Relaxed structures: LiGaSTe

In LiGaSTe, a fraction x of the Te atoms was replaced by Se. Every composition used one cell of 16 atoms with 4 of these sites, and the atoms and the lattice relaxed.

Li4Ga4S4Te3Se (P1), relaxed in PBEsol:
16
Lattice="-0.181 -4.1979 -5.4182 -0.129 4.1434 -5.3781 8.3176 0.0524 0.1123" pbc="T T T"
Te -0.055 -1.096 -9.421
S 4.082 -0.99 -9.35
Ga 2.167 -0.984 -8.073
Li 5.959 -1.138 -7.821
S 2.034 0.886 -6.719
Se 6.418 1.155 -6.666
Li 4.129 1.313 -5.463
Ga 0.119 0.942 -5.433
Ga 4.329 -3.289 -5.333
Li 8.09 -2.858 -5.315
S 0.011 -0.942 -4.101
Te 4.337 -1.057 -4.022
Li 1.953 -1.311 -2.736
Ga 6.503 -0.951 -2.596
S 6.362 0.918 -1.268
Te 2.316 1.012 -1.299

Li4Ga4S4Te3Se (P1), relaxed in r2SCAN:
16
Lattice="-0.1742 -4.2253 -5.4533 -0.1278 4.1724 -5.4144 8.3733 0.0469 0.1053" pbc="T T T"
S 4.101 -0.981 -9.419
Ga 2.188 -0.982 -8.13
Li 6.017 -1.146 -7.894
S 2.033 0.887 -6.769
Se 6.473 1.171 -6.713
Ga 0.12 0.941 -5.471
Li 4.161 1.305 -5.492
Ga 4.367 -3.313 -5.375
Li 8.159 -2.894 -5.355
S -0.001 -0.94 -4.125
Te 4.385 -1.086 -4.047
Te 0.142 3.104 -4.036
Li 1.972 -1.305 -2.754
Ga 6.55 -0.962 -2.613
S 6.395 0.909 -1.279
Te 2.346 1.042 -1.312

Li2Ga2S2TeSe (P1), relaxed in HSE06:
16
Lattice="-0.175 -4.1925 -5.4272 -0.0903 4.0946 -5.3548 8.277 0.0857 0.0791" pbc="T T T"
S 4.046 -1.002 -9.405
Ga 2.186 -1.048 -8.049
Li 5.964 -1.145 -7.917
Se 2.217 -3.082 -6.74
S 2.036 0.831 -6.715
Se 6.398 1.105 -6.665
Li -0.058 -2.917 -5.542
Li 4.123 1.269 -5.467
Ga 4.236 -3.235 -5.402
Ga 0.14 0.866 -5.405
S 0.04 -0.996 -4.053
Te 4.273 -1.051 -4.012
Te 0.177 3.05 -4.016
Li 1.958 -1.138 -2.565
Ga 6.457 -0.957 -2.619
S 6.307 0.923 -1.284

Li2Ga2S2TeSe (P1), relaxed in PBEsol:
16
Lattice="-0.1857 -4.1747 -5.3793 -0.0865 4.0715 -5.3034 8.2366 0.1001 0.0845" pbc="T T T"
S 4.033 -1.008 -9.315
Ga 2.167 -1.048 -7.98
Li 5.916 -1.135 -7.82
Se 2.192 -3.078 -6.678
S 2.034 0.829 -6.65
Se 6.36 1.095 -6.598
Li -0.068 -2.891 -5.513
Li 4.1 1.282 -5.432
Ga 4.209 -3.212 -5.344
Ga 0.141 0.861 -5.349
S 0.051 -1.006 -4.016
Te 4.232 -1.023 -3.973
Te 0.163 3.05 -3.977
Ga 6.421 -0.946 -2.597
Li 1.934 -1.134 -2.521
S 6.288 0.93 -1.267

Li2Ga2S2TeSe (P1), relaxed in r2SCAN:
16
Lattice="-0.1764 -4.1987 -5.4116 -0.089 4.099 -5.3382 8.286 0.0884 0.0786" pbc="T T T"
S 4.05 -1.002 -9.377
Ga 2.188 -1.051 -8.027
Li 5.968 -1.142 -7.885
Se 2.222 -3.083 -6.72
S 2.036 0.828 -6.696
Se 6.409 1.111 -6.644
Li -0.058 -2.92 -5.533
Li 4.129 1.273 -5.457
Ga 4.241 -3.239 -5.386
Ga 0.142 0.866 -5.388
Te 4.278 -1.054 -4.001
S 0.039 -0.997 -4.041
Te 0.179 3.051 -4.004
Ga 6.464 -0.957 -2.613
Li 1.957 -1.136 -2.55
S 6.312 0.922 -1.282

Li4Ga4S4TeSe3 (P1), relaxed in PBEsol:
16
Lattice="-0.133 -4.104 -5.3072 -0.0863 4.0547 -5.2709 8.1522 0.0472 0.0457" pbc="T T T"
S 4.01 -0.966 -9.247
Ga 2.112 -1.042 -7.953
Li 6.055 -1.136 -7.902
Se 2.152 -3.03 -6.597
S 2.005 0.845 -6.637
Se 6.323 1.077 -6.586
Li 4.072 1.279 -5.457
Ga 4.191 -3.144 -5.302
Li -0.016 -2.989 -5.256
Ga 0.162 0.921 -5.279
S 0.069 -0.947 -3.965
Se 0.232 2.946 -3.97
Te 4.189 -0.965 -3.937
Ga 6.375 -0.926 -2.571
Li 1.927 -1.115 -2.502
S 6.254 0.938 -1.242

Li4Ga4S4TeSe3 (P1), relaxed in r2SCAN:
16
Lattice="-0.1275 -4.1252 -5.3369 -0.0867 4.0778 -5.3021 8.1957 0.0413 0.0412" pbc="T T T"
S 4.02 -0.962 -9.303
Li 6.096 -1.137 -7.951
Ga 2.126 -1.042 -7.997
S 2.005 0.847 -6.676
Se 2.177 -3.033 -6.638
Se 6.37 1.095 -6.624
Li 4.097 1.269 -5.478
Ga 4.216 -3.17 -5.341
Li -0.007 -3.01 -5.286
Ga 0.165 0.929 -5.309
Te 4.231 -0.995 -3.964
S 0.061 -0.939 -3.987
Se 0.243 2.951 -3.991
Ga 6.414 -0.935 -2.588
Li 1.947 -1.115 -2.527
S 6.274 0.928 -1.256

LiGaSSe (Cc), relaxed in HSE06:
{"group": "Cc", "cell": {"a": 8.095, "b": 8.098, "c": 6.605, "beta": 126.8}, "sites": [["Ga", "4a", 0.0299, 0.3803, 0.4997], ["Li", "4a", 0.0127, 0.1369, 0.9995], ["S", "4a", 0.1394, 0.3882, 0.2499], ["Se", "4a", 0.1592, 0.132, 0.7494]]}

LiGaSSe (Cc), relaxed in PBEsol:
{"group": "Cc", "cell": {"a": 8.061, "b": 8.064, "c": 6.557, "beta": 126.9}, "sites": [["Ga", "4a", 0.03, 0.38, 0.4998], ["Li", "4a", 0.0125, 0.1376, 0.9994], ["S", "4a", 0.1408, 0.3874, 0.2501], ["Se", "4a", 0.158, 0.1305, 0.7493]]}

LiGaSSe (Cc), relaxed in r2SCAN:
{"group": "Cc", "cell": {"a": 8.097, "b": 8.101, "c": 6.591, "beta": 126.91}, "sites": [["Ga", "4a", 0.0299, 0.3803, 0.4997], ["Li", "4a", 0.0129, 0.1366, 0.9995], ["S", "4a", 0.1392, 0.3884, 0.2499], ["Se", "4a", 0.1593, 0.1323, 0.7494]]}
